Trigonal Mg3SiGe2N6 from first principles

Mg3SiGe2N6 was built from MgGeN2 (P3m1; itself made from AlN by substitution) by replacing 33.3% of the Ge by Si in an ordered pattern, then rearranging the Si and Ge atoms into a pattern of space group P31c.

Structure relaxed by PBEsol in the program VASP. Also run on that structure: the hybrid PBE0 (VASP). Relaxed separately: the machine-learned potential PET-OMat-S.

Computing times, on virtual CPUs of a shared server
Method | k-points | One run
PBEsol (VASP) | 5×5×2 | 4.3 min on 1 CPU
r2SCAN (VASP) | 5×5×2 | 8.6 min on 1 CPU
PBE0 (VASP) | 3×3×1 | 7.7 min on 2 CPUs
PET-OMat-S | n/a | under 1 s on 1 CPU
One run is the wall time to compute the 24-atom cell from scratch, at fixed geometry with those k-points, plus any analysis of its bands, orbitals and charges, which differs between methods.

Trigonal, P31c (No. 159), with a = 5.487 Å, c = 10.666 Å
N 2b (1/3, 2/3, 0.0910), 2b (2/3, 1/3, 0.0802), 2a (0, 0, 0.0790), 6c (0.0161, 0.6661, 0.3120)
Mg 6c (0.0039, 0.6652, 0.0137)
Si 2b (1/3, 2/3, 0.2462)
Ge 2b (2/3, 1/3, 0.2439), 2a (0, 0, 0.2436)

Mg has 4 N at 1.97 to 2.15 Å; Si has 4 N at 1.66 to 1.88 Å; Ge has 4 N at 1.75 to 2.01 Å.

Band gap (eV): PBEsol gives 0.53, PBE0 gives 2.54
Formation energy (eV/atom): PBEsol gives −0.657, PET-OMat-S gives −0.583
Volume per atom (Å³): PBEsol gives 11.59, PET-OMat-S gives 11.91
Bulk modulus (GPa): PET-OMat-S gives 133
Harmonic-mean electron mass (m_e): PBEsol gives 0.187
Harmonic-mean hole mass (m_e): PBEsol gives 0.88

In PBEsol the gap is direct in this ordered cell; the valence edge is mainly N p; the conduction edge is mainly N s and Ge s.

At 0 K, PET-OMat-S finds no imaginary vibration at the zone centre. In PBEsol another ordering, of space group P31m, lies 2 meV/atom lower.